Relaxed structures: CdCN2

In CdCN2, one Cd atom in 8 was replaced by Zr, Ru or Hf. All runs used one cell of 32 atoms, in which the atoms and the lattice relaxed.

Zr substituting for Cd in CdCN2 (R-3m), 1 in 8, relaxed in r2SCAN:
{"group": "R-3m", "cell": {"a": 7.033, "c": 29.574}, "sites": [["C", "6c", 0, 0, 0.253], ["C", "18h", 0.0119, 0.506, 0.751], ["Cd", "3b", 0, 0, 0.5], ["Cd", "9d", 0, 0.5, 0.5], ["Cd", "9e", 0, 0.5, 0], ["N", "6c", 0, 0, 0.2118], ["N", "6c", 0, 0, 0.2953], ["N", "18h", 0.0009, 0.5004, 0.2077], ["N", "18h", 0.0285, 0.5142, 0.7093], ["Zr", "3a", 0, 0, 0]]}

Zr substituting for Cd in CdCN2 (R-3m), 1 in 8, relaxed in PBEsol:
{"group": "R-3m", "cell": {"a": 6.982, "c": 29.542}, "sites": [["C", "6c", 0, 0, 0.2532], ["C", "18h", 0.0131, 0.5066, 0.7512], ["Cd", "3b", 0, 0, 0.5], ["Cd", "9d", 0, 0.5, 0.5], ["Cd", "9e", 0, 0.5, 0], ["N", "6c", 0, 0, 0.2119], ["N", "6c", 0, 0, 0.2959], ["N", "18h", 0.0004, 0.5002, 0.2073], ["N", "18h", 0.03, 0.515, 0.7093], ["Zr", "3a", 0, 0, 0]]}

Ru substituting for Cd in CdCN2 (R-3m), 1 in 8, relaxed in r2SCAN:
{"group": "R-3m", "cell": {"a": 7.005, "c": 28.927}, "sites": [["C", "6c", 0, 0, 0.2508], ["C", "18h", 0.0156, 0.5078, 0.7487], ["Cd", "3b", 0, 0, 0.5], ["Cd", "9d", 0, 0.5, 0.5], ["Cd", "9e", 0, 0.5, 0], ["N", "6c", 0, 0, 0.2085], ["N", "6c", 0, 0, 0.2933], ["N", "18h", 0.0005, 0.5003, 0.791], ["N", "18h", 0.0292, 0.5146, 0.7063], ["Ru", "3a", 0, 0, 0]]}

Ru substituting for Cd in CdCN2 (R-3m), 1 in 8, relaxed in PBEsol:
{"group": "R-3m", "cell": {"a": 6.959, "c": 28.826}, "sites": [["C", "6c", 0, 0, 0.2514], ["C", "18h", 0.019, 0.5095, 0.7487], ["Cd", "3b", 0, 0, 0.5], ["Cd", "9d", 0, 0.5, 0.5], ["Cd", "9e", 0, 0.5, 0], ["N", "6c", 0, 0, 0.2088], ["N", "6c", 0, 0, 0.2944], ["N", "18h", 0.0007, 0.5003, 0.7913], ["N", "18h", 0.0366, 0.5183, 0.706], ["Ru", "3a", 0, 0, 0]]}

Ru substituting for Cd in CdCN2 (R-3m), 1 in 8, relaxed in HSE06:
{"group": "R-3m", "cell": {"a": 7.046, "c": 28.789}, "sites": [["C", "6c", 0, 0, 0.2509], ["C", "18h", 0.0156, 0.5078, 0.7486], ["Cd", "3b", 0, 0, 0.5], ["Cd", "9d", 0, 0.5, 0.5], ["Cd", "9e", 0, 0.5, 0], ["N", "6c", 0, 0, 0.2086], ["N", "6c", 0, 0, 0.2934], ["N", "18h", 0.0009, 0.5005, 0.791], ["N", "18h", 0.0291, 0.5145, 0.7062], ["Ru", "3a", 0, 0, 0]]}

Hf substituting for Cd in CdCN2 (R-3m), 1 in 8, relaxed in r2SCAN:
{"group": "R-3m", "cell": {"a": 7.12, "c": 29.268}, "sites": [["C", "6c", 0, 0, 0.2512], ["C", "18h", 0.0221, 0.511, 0.7504], ["Cd", "3b", 0, 0, 0.5], ["Cd", "9d", 0, 0.5, 0.5], ["Cd", "9e", 0, 0.5, 0], ["Hf", "3a", 0, 0, 0], ["N", "6c", 0, 0, 0.2093], ["N", "6c", 0, 0, 0.2937], ["N", "18h", 0.0004, 0.5002, 0.7918], ["N", "18h", 0.0377, 0.5189, 0.7081]]}

Hf substituting for Cd in CdCN2 (R-3m), 1 in 8, relaxed in PBEsol:
{"group": "R-3m", "cell": {"a": 7.039, "c": 29.339}, "sites": [["C", "6c", 0, 0, 0.2521], ["C", "18h", 0.0212, 0.5106, 0.7507], ["Cd", "3b", 0, 0, 0.5], ["Cd", "9d", 0, 0.5, 0.5], ["Cd", "9e", 0, 0.5, 0], ["Hf", "3a", 0, 0, 0], ["N", "6c", 0, 0, 0.2102], ["N", "6c", 0, 0, 0.2949], ["N", "18h", 0.0011, 0.5006, 0.7923], ["N", "18h", 0.0367, 0.5184, 0.7084]]}
